Crystal record: MnCd2ZnO4 (P3m1)

This crystal was built from MgCd2ZnO4 (P3m1; itself made from ZnO by substitution) by replacing Mg by Mn.

Method
The geometry is from PBEsol (VASP, 520 eV cutoff) under symmetry constraints. Values from the machine-learned potential PET-OMat-S follow a separate relaxation.

Computing times, on virtual CPUs of a shared server
Method | k-points | One run
PBEsol (VASP) | 12×12×3 | 4.3 min on 4 CPUs
PET-OMat-S | n/a | under 1 s on 1 CPU
One run is the wall time to compute the 8-atom cell from scratch, at fixed geometry with those k-points, plus any analysis of its bands, orbitals and charges, which differs between methods.

The density of states is a broadened average over interpolated bands, and can be 20% or more from the value at the Fermi level itself. PBEsol often misses the gap of magnetic compounds like this one. The formation energy's elemental references include antiferromagnetic fcc Mn. The spins were started parallel, and another order may lie lower.

Structure
The crystal is trigonal, P3m1 (No. 156), with a = 3.432 Å, c = 11.174 Å. Its sites are O 1b (1/3, 2/3, 0.5620), 1a (0, 0, 0.7815), 1b (1/3, 2/3, 0.0627), 1a (0, 0, 0.3377); Mn 1b (1/3, 2/3, 0.7402); Zn 1a (0, 0, 0.5105); Cd 1a (0, 0, 0.9858), 1b (1/3, 2/3, 0.2588).

Stability
At 0 K, PET-OMat-S finds no imaginary vibration in a supercell of 32 atoms.

Properties
Property | Method and value
Formation energy (eV/atom) | PBEsol gives −1.165
Spin moment per atom (μB) | PBEsol gives 0.60
Volume per atom (Å³) | PBEsol gives 14.24, PET-OMat-S gives 15.15
Bulk modulus (GPa) | PET-OMat-S gives 100
Density of states at E_F (states/eV per atom) | PBEsol gives 0.09

It has no band gap in PBEsol, and the states at the Fermi level are mainly Mn d and O p.